Relaxed structures: CdSb2

In CdSb2, one Sb atom in 16 was replaced by Si, Te or Pb. All runs used one cell of 24 atoms, in which the atoms and the lattice relaxed.

Si substituting for Sb in CdSb2 (I4122), 1 in 16, relaxed in r2SCAN:
24
Lattice="0 8.5883 -5.0533 0 8.5706 5.0235 8.7182 -0.0088 5.0384" pbc="T T T"
Sb 2.204 9.009 -3.226
Sb 0.385 10.728 -1.884
Cd 4.302 8.503 -1.279
Sb 2.22 12.548 -0.709
Sb 2.204 3.867 -0.575
Cd 0.064 8.556 0.039
Cd 8.708 8.586 -0.002
Sb 3.951 10.723 0.611
Sb 4.691 6.408 0.69
Cd 0.064 12.89 1.183
Sb 6.514 8.22 1.882
Sb 2.22 8.898 1.932
Cd 4.592 3.864 2.379
Cd 4.302 12.943 2.501
Sb 8.318 6.429 3.138
Sb 0.385 10.719 3.106
Cd 4.592 8.995 3.897
Sb 6.514 4.638 4.393
Sb 6.494 13.2 4.404
Sb 4.691 6.451 5.586
Si 3.729 10.714 5.65
Cd 8.708 4.272 6.278
Sb 6.494 8.229 6.895
Sb 8.27 6.42 8.176

Si substituting for Sb in CdSb2 (I4122), 1 in 16, relaxed in PBEsol:
24
Lattice="0 8.3702 -5.0119 0 8.3703 5.0117 8.4972 0.0001 5.0118" pbc="T T T"
Sb 2.139 8.722 -3.191
Sb 0.319 10.453 -1.837
Cd 4.181 8.268 -1.241
Sb 2.189 12.302 -0.716
Sb 2.139 3.834 -0.568
Cd 0.085 8.325 0.081
Sb 3.918 10.463 0.626
Sb 4.494 6.226 0.719
Cd 0.085 12.601 1.171
Sb 6.348 8.056 1.869
Sb 2.189 8.623 1.969
Cd 4.519 3.734 2.385
Cd 4.181 12.658 2.494
Sb 8.177 6.278 3.132
Sb 0.319 10.473 3.09
Cd 4.519 8.821 3.88
Sb 6.348 4.499 4.395
Sb 6.311 12.806 4.412
Cd 8.481 0.017 5.008
Sb 4.494 6.33 5.545
Si 3.656 10.463 5.638
Cd 8.481 4.169 6.268
Sb 6.311 8.12 6.865
Sb 8.083 6.278 8.144

Te substituting for Sb in CdSb2 (I4122), 1 in 16, relaxed in r2SCAN:
24
Lattice="0 8.6947 -5.1565 0 8.7081 5.1792 8.6872 0.0067 5.1678" pbc="T T T"
Sb 2.151 9.053 -3.189
Sb 0.389 10.879 -1.933
Cd 4.408 8.754 -1.291
Sb 2.151 3.994 -0.67
Sb 2.168 12.647 -0.611
Cd 0.002 8.695 -0.006
Sb 4.751 6.539 0.617
Sb 3.981 10.878 0.66
Cd 0.002 13.06 1.326
Sb 2.168 9.109 1.931
Sb 6.522 8.32 1.951
Cd 4.258 4.549 2.645
Cd 4.408 13.001 2.611
Sb 8.315 6.53 3.238
Sb 0.389 10.876 3.253
Cd 4.258 8.512 3.831
Sb 6.522 4.741 4.526
Sb 6.541 13.445 4.548
Cd 8.674 17.403 5.185
Te 3.9 10.884 5.828
Sb 4.751 6.521 5.86
Cd 8.674 4.365 6.471
Sb 6.541 8.324 7.108
Sb 8.321 6.537 8.406

Te substituting for Sb in CdSb2 (I4122), 1 in 16, relaxed in PBEsol:
24
Lattice="0 8.4598 -5.1533 0 8.4619 5.1576 8.47 0.0011 5.1555" pbc="T T T"
Sb 2.09 8.736 -3.184
Sb 0.327 10.585 -1.936
Cd 4.293 8.511 -1.304
Sb 2.09 3.955 -0.68
Sb 2.117 12.359 -0.62
Cd 0 8.463 -0.014
Cd 8.456 8.459 0.004
Sb 4.584 6.364 0.608
Sb 3.935 10.576 0.647
Cd 0 12.69 1.308
Sb 6.354 8.155 1.946
Sb 2.117 8.793 1.914
Cd 4.158 4.389 2.609
Cd 4.293 12.641 2.598
Sb 8.156 6.346 3.224
Sb 0.327 10.568 3.23
Cd 4.158 8.304 3.838
Sb 6.354 4.538 4.501
Sb 6.384 13.02 4.517
Sb 4.584 6.329 5.84
Te 3.844 10.577 5.803
Cd 8.456 4.234 6.444
Sb 6.384 8.134 7.088
Sb 8.181 6.347 8.379

Pb substituting for Sb in CdSb2 (I4122), 1 in 16, relaxed in r2SCAN:
24
Lattice="0 8.7702 -5.0702 0 8.7552 5.0451 8.7183 -0.0075 5.0576" pbc="T T T"
Sb 2.195 9.126 -3.25
Sb 0.411 10.928 -1.968
Cd 4.316 8.797 -1.331
Sb 2.195 4.024 -0.562
Sb 2.16 12.714 -0.632
Cd 8.689 8.755 -0.01
Sb 4.758 6.618 0.574
Sb 3.996 10.952 0.617
Sb 6.537 8.381 1.906
Sb 2.16 9.191 1.866
Cd 4.239 4.575 2.545
Cd 4.316 13.108 2.565
Sb 8.34 6.567 3.152
Sb 0.411 10.977 3.201
Cd 4.239 8.559 3.758
Sb 6.537 4.753 4.397
Sb 6.556 13.534 4.408
Cd 8.705 8.781 5.01
Sb 4.758 6.517 5.729
Pb 4.236 10.945 5.674
Cd 8.689 4.38 6.314
Cd 8.705 13.109 6.339
Sb 6.556 8.356 6.941
Sb 8.352 6.56 8.209

Pb substituting for Sb in CdSb2 (I4122), 1 in 16, relaxed in PBEsol:
24
Lattice="0 8.5088 -5.0501 0 8.5201 5.07 8.4901 0.0057 5.06" pbc="T T T"
Sb 2.113 8.798 -3.209
Sb 0.341 10.616 -1.921
Cd 4.209 8.559 -1.311
Sb 2.113 3.969 -0.571
Sb 2.104 12.424 -0.603
Cd 8.439 8.52 0.006
Sb 4.574 6.438 0.609
Sb 3.947 10.644 0.645
Sb 6.362 8.216 1.932
Sb 2.104 8.864 1.893
Cd 4.157 4.373 2.536
Cd 4.209 12.729 2.601
Sb 8.202 6.389 3.17
Sb 0.341 10.671 3.211
Cd 4.157 8.406 3.804
Sb 6.362 4.563 4.408
Sb 6.374 13.12 4.452
Cd 8.484 8.53 5.05
Sb 4.574 6.341 5.731
Pb 4.193 10.649 5.705
Cd 8.439 4.259 6.334
Cd 8.484 12.769 6.36
Sb 6.374 8.179 6.958
Sb 8.206 6.395 8.23
